Relaxed structures: CaHCl2

In CaHCl2, one Cl atom in 20 (site 1 of 2) was replaced by Se, Br or Te. All runs used one cell of 40 atoms, in which the atoms and the lattice relaxed.

CaHCl2 (P-1), relaxed in HSE06:
{"group": "P-1", "cell": {"a": 4.131, "b": 7.159, "c": 9.226, "alpha": 110.29, "beta": 101.49, "gamma": 90.03}, "sites": [["Ca", "2i", 0.2485, 0.749, 0.9969], ["Cl", "2i", 0.1779, 0.3417, 0.8375], ["Cl", "2i", 0.3235, 0.1545, 0.1647], ["H", "2i", 0.0261, 0.4529, 0.5059]]}

CaHCl2 (P-1), relaxed in PBEsol:
{"group": "P-1", "cell": {"a": 4.063, "b": 7.04, "c": 9.051, "alpha": 109.84, "beta": 101.28, "gamma": 90.04}, "sites": [["Ca", "2i", 0.2482, 0.7489, 0.9963], ["Cl", "2i", 0.1782, 0.3416, 0.8347], ["Cl", "2i", 0.3233, 0.1536, 0.1679], ["H", "2i", 0.0266, 0.4521, 0.508]]}

CaHCl2 (P-1), relaxed in r2SCAN:
{"group": "P-1", "cell": {"a": 4.1, "b": 7.108, "c": 9.134, "alpha": 110.29, "beta": 101.46, "gamma": 90.04}, "sites": [["Ca", "2i", 0.2482, 0.7489, 0.9965], ["Cl", "2i", 0.177, 0.3402, 0.8344], ["Cl", "2i", 0.3247, 0.1554, 0.1682], ["H", "2i", 0.0257, 0.4531, 0.5067]]}

Se substituting for Cl (site 1 of 2) in CaHCl2 (P-1), 1 in 20, spin-polarized, relaxed in HSE06:
40
Lattice="8.302 -7.2002 -0.11 -6.0001 -3.5965 -8.7791 6.4689 3.6028 -8.8244" pbc="T T T"
Cl 7.702 -6.691 -16.331
H 5.268 -5.698 -13.281
H 9.825 -5.276 -13.321
H 5.731 -5.114 -13.266
H 9.63 -5.983 -13.184
H 1.72 -5.114 -13.167
Cl 7.517 -4.159 -10.304
Cl 11.654 -4.155 -10.349
Cl 5.398 -0.622 -10.268
Cl 9.6 -0.6 -10.305
Cl 1.301 -7.755 -10.153
Cl 5.344 -7.743 -10.173
Cl 3.331 -4.221 -10.153
Cl -0.843 -4.126 -10.22
Cl 1.252 -0.602 -10.202
Ca 9.607 -5.382 -8.972
Ca -2.899 -5.403 -8.89
Ca 7.524 -1.774 -8.914
Ca 11.672 -1.791 -8.896
Ca 5.416 1.779 -8.913
Ca 3.329 -9.097 -8.814
Ca 1.175 -5.329 -8.798
Ca 5.51 -5.32 -8.829
Ca -0.837 -1.754 -8.781
Ca 3.339 -1.802 -8.828
Cl 9.593 -3.005 -7.557
Cl -0.876 -6.597 -7.471
Cl 7.587 -6.559 -7.524
Cl 5.481 -2.928 -7.48
Cl 3.369 0.61 -7.493
Cl 7.509 0.608 -7.544
Cl -2.856 -3.077 -7.419
Cl 1.241 -2.941 -7.429
Se 3.355 -6.59 -7.32
H -1.221 -2.048 -4.454
H 2.991 -2.023 -4.501
H 7.181 -2.018 -4.507
H -0.737 -1.484 -4.404
H 3.517 -1.502 -4.413
Cl 1.015 -0.594 -1.443

Se substituting for Cl (site 1 of 2) in CaHCl2 (P-1), 1 in 20, spin-polarized, relaxed in PBEsol:
40
Lattice="8.1606 -7.086 -0.2357 -5.838 -3.6236 -8.1659 6.433 3.479 -8.2468" pbc="T T T"
Cl 7.7 -6.783 -15.235
Cl 5.65 -3.104 -15.173
H 9.694 -5.186 -12.731
H 5.253 -5.73 -12.508
H 9.533 -5.865 -12.423
H 5.776 -5.187 -12.404
H 1.827 -5.197 -12.278
Cl 11.513 -4.136 -9.88
Cl 7.446 -4.148 -9.805
Cl 5.361 -0.688 -9.721
Cl 1.345 -7.723 -9.613
Cl 5.28 -7.695 -9.645
Cl 3.334 -4.213 -9.629
Cl -0.775 -4.112 -9.65
Cl 1.274 -0.662 -9.613
Ca 9.513 -5.368 -8.502
Ca 7.467 -1.818 -8.384
Ca 11.549 -1.837 -8.384
Ca 5.393 1.674 -8.362
Ca 3.329 -9.064 -8.274
Ca -2.783 -5.407 -8.33
Ca 1.228 -5.33 -8.269
Ca 5.483 -5.304 -8.32
Ca 3.347 -1.849 -8.266
Ca -0.761 -1.806 -8.165
Cl 9.507 -3.051 -7.051
Cl 7.541 -6.532 -7.037
Cl 7.465 0.523 -7.009
Cl 1.304 -2.996 -6.859
Cl 5.465 -2.966 -6.942
Cl 3.394 0.519 -6.923
Se 3.382 -6.583 -6.83
Cl -2.722 -3.151 -6.806
H 7.087 -2.019 -4.326
H -1.166 -2.071 -4.171
H 2.961 -2.02 -4.247
H -0.657 -1.512 -4.091
H 3.512 -1.513 -4.12
Cl 3.072 -4.141 -1.536
Cl 0.989 -0.565 -1.455

Br substituting for Cl (site 1 of 2) in CaHCl2 (P-1), 1 in 20, relaxed in HSE06:
40
Lattice="8.2708 -7.1714 -0.191 -6.016 -3.7206 -8.5837 6.4065 3.4469 -8.4654" pbc="T T T"
Cl 7.62 -6.91 -15.849
H 1.425 -5.217 -12.968
H 5.556 -5.226 -12.99
H 5.372 -5.941 -12.888
H 9.686 -5.368 -12.912
H 9.507 -6.082 -12.797
Cl 1.234 -7.869 -10.058
Cl 5.337 -7.871 -10.069
Cl 7.432 -4.263 -10.056
Cl 11.572 -4.259 -10.074
Cl 3.288 -4.282 -9.998
Cl -0.853 -4.25 -10.014
Cl 5.353 -0.722 -9.95
Cl 9.509 -0.715 -9.969
Cl 1.221 -0.725 -9.921
Ca 3.287 -9.121 -8.707
Ca -2.918 -5.506 -8.688
Ca 1.2 -5.487 -8.667
Ca 5.387 -5.487 -8.684
Ca 9.511 -5.504 -8.735
Ca 3.295 -1.929 -8.552
Ca 7.441 -1.922 -8.595
Ca 11.577 -1.928 -8.592
Ca 5.367 1.658 -8.557
Ca -0.85 -1.917 -8.533
Cl -0.863 -6.718 -7.309
Cl 7.46 -6.706 -7.336
Cl 9.509 -3.168 -7.263
Cl -2.906 -3.184 -7.201
Cl 1.22 -3.15 -7.205
Cl 5.387 -3.145 -7.231
Cl 3.306 0.457 -7.171
Cl 7.441 0.451 -7.194
Br 3.299 -6.717 -7.063
H -0.851 -1.498 -4.368
H 3.3 -1.499 -4.382
H -1.034 -2.213 -4.267
H 3.117 -2.214 -4.281
H 7.259 -2.212 -4.282
Cl 1.026 -0.543 -1.428

Br substituting for Cl (site 1 of 2) in CaHCl2 (P-1), 1 in 20, relaxed in PBEsol:
40
Lattice="8.1316 -7.0499 -0.237 -5.8961 -3.6954 -8.4029 6.318 3.3521 -8.2835" pbc="T T T"
Cl 7.536 -6.874 -15.519
H 9.554 -5.298 -12.687
H 1.429 -5.182 -12.722
H 5.496 -5.186 -12.749
H 9.371 -6.026 -12.571
H 5.311 -5.915 -12.642
Cl 1.226 -7.771 -9.917
Cl 5.262 -7.771 -9.94
Cl -0.827 -4.205 -9.856
Cl 3.249 -4.233 -9.854
Cl 7.326 -4.214 -9.91
Cl 11.394 -4.213 -9.933
Cl 5.281 -0.741 -9.781
Cl 1.216 -0.742 -9.749
Ca 3.25 -9.003 -8.569
Ca 9.369 -5.446 -8.593
Ca -2.85 -5.449 -8.52
Ca 1.199 -5.431 -8.521
Ca 5.314 -5.43 -8.546
Ca -0.817 -1.921 -8.359
Ca 3.258 -1.934 -8.384
Ca 7.335 -1.926 -8.426
Ca 11.402 -1.931 -8.436
Ca 5.295 1.595 -8.377
Cl 7.353 -6.634 -7.195
Cl -0.822 -6.643 -7.149
Cl 9.372 -3.16 -7.102
Cl 5.315 -3.142 -7.068
Cl -2.834 -3.174 -7.021
Cl 1.221 -3.145 -7.039
Cl 3.272 0.407 -6.988
Cl 7.34 0.405 -7.016
Br 3.266 -6.643 -6.924
H -0.818 -1.489 -4.278
H 3.254 -1.489 -4.303
H -1.003 -2.218 -4.171
H 3.07 -2.218 -4.195
H 7.141 -2.216 -4.212
Cl 3.046 -4.088 -1.524
Cl 1.004 -0.526 -1.436

Br substituting for Cl (site 1 of 2) in CaHCl2 (P-1), 1 in 20, relaxed in r2SCAN:
40
Lattice="8.2102 -7.1217 -0.2042 -5.9639 -3.7046 -8.462 6.3674 3.4134 -8.3487" pbc="T T T"
Cl 7.582 -6.885 -15.606
H 1.425 -5.2 -12.796
H 5.529 -5.206 -12.819
H 5.347 -5.918 -12.716
H 9.626 -5.335 -12.747
H 9.448 -6.047 -12.634
Cl 1.229 -7.825 -9.962
Cl 5.304 -7.826 -9.978
Cl 7.386 -4.237 -9.96
Cl 11.495 -4.234 -9.98
Cl 3.271 -4.254 -9.904
Cl -0.841 -4.225 -9.913
Cl 1.218 -0.728 -9.817
Cl 5.321 -0.725 -9.847
Ca 3.271 -9.066 -8.598
Ca -2.889 -5.477 -8.571
Ca 1.2 -5.459 -8.559
Ca 5.354 -5.459 -8.58
Ca 9.449 -5.475 -8.629
Ca 7.394 -1.918 -8.478
Ca 11.5 -1.923 -8.481
Ca -0.836 -1.913 -8.415
Ca 3.278 -1.925 -8.435
Ca 5.335 1.637 -8.44
Cl -0.846 -6.679 -7.181
Cl 7.413 -6.669 -7.216
Cl -2.875 -3.175 -7.068
Cl 9.448 -3.16 -7.137
Cl 1.219 -3.143 -7.078
Cl 5.355 -3.139 -7.105
Cl 7.397 0.439 -7.064
Cl 3.291 0.444 -7.039
Br 3.285 -6.679 -6.945
H -0.838 -1.496 -4.307
H 3.278 -1.498 -4.326
H -1.019 -2.209 -4.204
H 3.097 -2.21 -4.222
H 7.208 -2.208 -4.23
Cl 3.078 -4.133 -1.521
Cl 1.017 -0.535 -1.442

Te substituting for Cl (site 1 of 2) in CaHCl2 (P-1), 1 in 20, spin-polarized, relaxed in HSE06:
40
Lattice="8.2322 -7.1519 0.0487 -5.9547 -3.3989 -8.8158 6.4656 3.8315 -9.089" pbc="T T T"
Cl 7.657 -6.154 -16.502
H 5.2 -5.259 -13.496
H 9.656 -5.275 -13.418
H 5.808 -4.859 -13.337
H 9.64 -5.98 -13.177
H 1.748 -4.828 -13.241
Cl 5.371 -0.377 -10.452
Cl 9.547 -0.332 -10.49
Cl 7.441 -3.931 -10.372
Cl 11.564 -3.921 -10.449
Cl 3.346 -3.965 -10.287
Cl -0.815 -3.936 -10.277
Cl 1.239 -0.398 -10.344
Cl 1.271 -7.574 -10.204
Cl 5.298 -7.499 -10.113
Ca 7.485 -1.498 -9.075
Ca 11.602 -1.516 -9.084
Ca 5.407 2.039 -9.134
Ca 9.529 -5.099 -9.012
Ca 3.338 -1.534 -8.965
Ca -2.86 -5.154 -8.871
Ca 1.267 -5.139 -8.95
Ca 5.427 -5.04 -8.854
Ca -0.805 -1.542 -8.877
Ca 3.261 -8.783 -8.753
Cl 9.544 -2.679 -7.676
Cl 3.368 0.891 -7.671
Cl 7.5 0.906 -7.736
Cl 1.294 -2.754 -7.55
Cl 5.46 -2.602 -7.588
Cl -0.769 -6.31 -7.496
Cl 7.515 -6.26 -7.523
Cl -2.837 -2.778 -7.473
Te 3.446 -6.332 -6.704
H 2.986 -1.905 -4.57
H -1.242 -1.801 -4.567
H 7.098 -1.84 -4.572
H 3.493 -1.371 -4.453
H -0.627 -1.418 -4.389
Cl 1.01 -0.584 -1.421

Te substituting for Cl (site 1 of 2) in CaHCl2 (P-1), 1 in 20, spin-polarized, relaxed in PBEsol:
40
Lattice="8.0826 -7.0313 -0.1075 -5.7925 -3.4569 -8.2662 6.4246 3.6735 -8.5312" pbc="T T T"
Cl 7.666 -6.284 -15.527
H 5.2 -5.329 -12.776
H 9.704 -5.296 -12.824
H 5.807 -4.916 -12.577
H 9.674 -5.963 -12.459
H 1.762 -4.892 -12.451
Cl 11.41 -3.931 -10.021
Cl 9.438 -0.405 -9.997
Cl 7.378 -3.937 -9.941
Cl 5.322 -0.462 -9.929
Cl 1.273 -7.563 -9.787
Cl -0.762 -3.952 -9.764
Cl 3.335 -3.959 -9.842
Cl 1.263 -0.486 -9.781
Cl 5.256 -7.479 -9.713
Ca 9.422 -5.115 -8.586
Ca 7.419 -1.571 -8.585
Ca 11.466 -1.588 -8.616
Ca 5.379 1.904 -8.588
Ca 1.314 -5.174 -8.505
Ca 5.392 -5.057 -8.458
Ca 3.249 -8.759 -8.369
Ca -2.75 -5.185 -8.353
Ca 3.341 -1.616 -8.431
Ca -0.734 -1.63 -8.31
Cl 9.448 -2.756 -7.209
Cl 7.447 0.775 -7.211
Cl 7.431 -6.266 -7.107
Cl 5.444 -2.7 -7.105
Cl 3.387 0.76 -7.113
Cl -0.667 -6.331 -7.018
Cl 1.346 -2.864 -7.033
Cl -2.737 -2.859 -6.925
Te 3.464 -6.36 -6.338
H 2.959 -1.956 -4.396
H 6.993 -1.905 -4.391
H -1.245 -1.82 -4.282
H 3.472 -1.427 -4.212
H -0.656 -1.365 -4.127
Cl 0.982 -0.574 -1.442

Te substituting for Cl (site 1 of 2) in CaHCl2 (P-1), 1 in 20, spin-polarized, relaxed in r2SCAN:
40
Lattice="8.1769 -7.0992 0.1089 -5.9776 -3.369 -8.3853 6.3665 3.8193 -8.5697" pbc="T T T"
Cl 7.475 -6.09 -15.493
H 5.086 -5.209 -12.753
H 9.525 -5.235 -12.67
H 5.681 -4.792 -12.598
H 1.628 -4.765 -12.512
H 9.52 -5.927 -12.399
Cl 5.277 -0.367 -9.952
Cl 7.343 -3.894 -9.863
Cl 11.436 -3.876 -9.91
Cl 1.18 -0.399 -9.854
Cl -0.859 -3.892 -9.809
Cl 3.276 -3.919 -9.792
Cl 1.207 -7.514 -9.737
Cl 5.216 -7.439 -9.607
Ca 7.379 -1.472 -8.56
Ca 5.313 2.039 -8.631
Ca 1.199 -5.097 -8.463
Ca 9.408 -5.05 -8.475
Ca 11.466 -1.489 -8.53
Ca -2.905 -5.11 -8.421
Ca -0.86 -1.522 -8.386
Ca 3.259 -1.513 -8.445
Ca 3.174 -8.707 -8.254
Ca 5.335 -4.992 -8.34
Cl 3.281 0.908 -7.158
Cl 7.382 0.914 -7.204
Cl 5.37 -2.569 -7.06
Cl 9.41 -2.645 -7.129
Cl -0.84 -6.258 -7.016
Cl 7.4 -6.196 -6.975
Cl -2.899 -2.751 -7.001
Cl 1.217 -2.734 -7.038
Te 3.343 -6.261 -6.2
H -1.274 -1.783 -4.368
H 2.935 -1.896 -4.321
H 7.018 -1.827 -4.27
H 3.455 -1.38 -4.199
H -0.691 -1.386 -4.134
Cl 3.071 -4.13 -1.398
Cl 1.013 -0.573 -1.428
